Relaxed structures: MnGa

In MnGa, one Ga atom in 13 (site 1 of 3) was replaced by Si or Ge. All runs used one cell of 26 atoms, in which the atoms and the lattice relaxed.

MnGa (R-3m), spin-polarized, relaxed in r2SCAN+rVV10:
{"group": "R-3m", "cell": {"a": 12.625, "c": 7.933}, "sites": [["Ga", "3b", 0, 0, 0.5], ["Ga", "18f", 0, 0.3783, 0], ["Ga", "18h", 0.1018, 0.5509, 0.5914], ["Mn", "3a", 0, 0, 0], ["Mn", "18h", 0.0739, 0.1478, 0.2431], ["Mn", "18h", 0.0962, 0.5481, 0.2318]]}

Si substituting for Ga (site 1 of 3) in MnGa (R-3m), 1 in 13, spin-polarized, relaxed in r2SCAN:
{"group": "R-3m", "cell": {"a": 12.589, "c": 7.905}, "sites": [["Ga", "18f", 0, 0.3803, 0], ["Ga", "18h", 0.1012, 0.5506, 0.5921], ["Mn", "3a", 0, 0, 0], ["Mn", "18h", 0.0722, 0.1444, 0.2475], ["Mn", "18h", 0.0992, 0.5496, 0.2315], ["Si", "3b", 0, 0, 0.5]]}

Si substituting for Ga (site 1 of 3) in MnGa (R-3m), 1 in 13, spin-polarized, relaxed in PBEsol:
{"group": "R-3m", "cell": {"a": 12.188, "c": 7.631}, "sites": [["Ga", "18f", 0, 0.3896, 0], ["Ga", "18h", 0.0995, 0.5498, 0.5958], ["Mn", "3a", 0, 0, 0], ["Mn", "18h", 0.0678, 0.1357, 0.2559], ["Mn", "18h", 0.1057, 0.5528, 0.2501], ["Si", "3b", 0, 0, 0.5]]}

Si substituting for Ga (site 1 of 3) in MnGa (R-3m), 1 in 13, spin-polarized, relaxed in r2SCAN+rVV10:
{"group": "R-3m", "cell": {"a": 12.531, "c": 7.864}, "sites": [["Ga", "18f", 0, 0.3803, 0], ["Ga", "18h", 0.1013, 0.5506, 0.5918], ["Mn", "3a", 0, 0, 0], ["Mn", "18h", 0.0724, 0.1447, 0.2475], ["Mn", "18h", 0.099, 0.5495, 0.2316], ["Si", "3b", 0, 0, 0.5]]}

Ge substituting for Ga (site 1 of 3) in MnGa (R-3m), 1 in 13, spin-polarized, relaxed in r2SCAN:
{"group": "R-3m", "cell": {"a": 12.642, "c": 7.935}, "sites": [["Ga", "18f", 0, 0.3795, 0], ["Ga", "18h", 0.1016, 0.5508, 0.5915], ["Ge", "3b", 0, 0, 0.5], ["Mn", "3a", 0, 0, 0], ["Mn", "18h", 0.0734, 0.1467, 0.2445], ["Mn", "18h", 0.0967, 0.5483, 0.2321]]}

Ge substituting for Ga (site 1 of 3) in MnGa (R-3m), 1 in 13, spin-polarized, relaxed in PBEsol:
{"group": "R-3m", "cell": {"a": 12.322, "c": 7.653}, "sites": [["Ga", "18f", 0, 0.3859, 0], ["Ga", "18h", 0.1011, 0.5506, 0.5913], ["Ge", "3b", 0, 0, 0.5], ["Mn", "3a", 0, 0, 0], ["Mn", "18h", 0.0731, 0.1463, 0.2495], ["Mn", "18h", 0.1016, 0.5508, 0.2436]]}

Ge substituting for Ga (site 1 of 3) in MnGa (R-3m), 1 in 13, spin-polarized, relaxed in r2SCAN+rVV10:
{"group": "R-3m", "cell": {"a": 12.582, "c": 7.898}, "sites": [["Ga", "18f", 0, 0.3794, 0], ["Ga", "18h", 0.1015, 0.5507, 0.5914], ["Ge", "3b", 0, 0, 0.5], ["Mn", "3a", 0, 0, 0], ["Mn", "18h", 0.0734, 0.1468, 0.2445], ["Mn", "18h", 0.0968, 0.5484, 0.2321]]}
